Computed properties of Pt4GeSi (P-6)

Pt4GeSi was built from Pd4GeSi (P-6; itself made from Pd2Si by substitution) by replacing Pd by Pt.

Method
The geometry is from PBEsol (VASP, 500 eV cutoff) under symmetry constraints. Values from the machine-learned potential MACE-MPA-0 follow a separate relaxation.

Computing times, on virtual CPUs of a shared server
Method | k-points | One run
PBEsol (VASP) | 6×6×5 | 2.1 min on 6 CPUs
LAK (VASP) | 6×6×5 | 4.8 min on 8 CPUs
MACE-MPA-0 | n/a | under 1 s on 1 CPU
One run is the wall time to compute the 18-atom cell from scratch, at fixed geometry with those k-points, plus any analysis of its bands, orbitals and charges, which differs between methods.

A machine-learned potential finds that this structure, once disturbed, distorts and gains at least 10 meV per atom. The density of states is a broadened average over interpolated bands, and can be 20% or more from the value at the Fermi level itself.

Structure
The crystal is hexagonal (P-6). Its primitive cell in POSCAR format:
Pt4GeSi
1.0
-3.293 5.7037 0
-3.293 -5.7037 0
0 0 7.0903
Si Ge Pt
3 3 12
Direct
0.3333 0.6667 0.7566
0 0 0
0.3333 0.6667 0.2434
0.6667 0.3333 0.7424
0.6667 0.3333 0.2576
0 0 0.5
0.7235 0.7252 0.7547
0.2748 0.9983 0.7547
0.0017 0.2765 0.7547
0.3757 0.3871 0
0.6129 0.9886 0
0.0114 0.6243 0
0.7235 0.7252 0.2453
0.2748 0.9983 0.2453
0.0017 0.2765 0.2453
0.3771 0.4009 0.5
0.5991 0.9762 0.5
0.0238 0.6229 0.5

Properties
Property | PBEsol | MACE-MPA-0
Formation energy (eV/atom) | −0.522 | −0.487
Volume per atom (Å³) | 14.80 | 15.29
Density of states within 0.4 eV of E_F (states/eV per atom) | 0.20 | n/a

It has no band gap in PBEsol.

Stability
At 0 K, MACE-MPA-0 finds it unstable, with imaginary vibration at the zone centre (down to 42i cm⁻¹).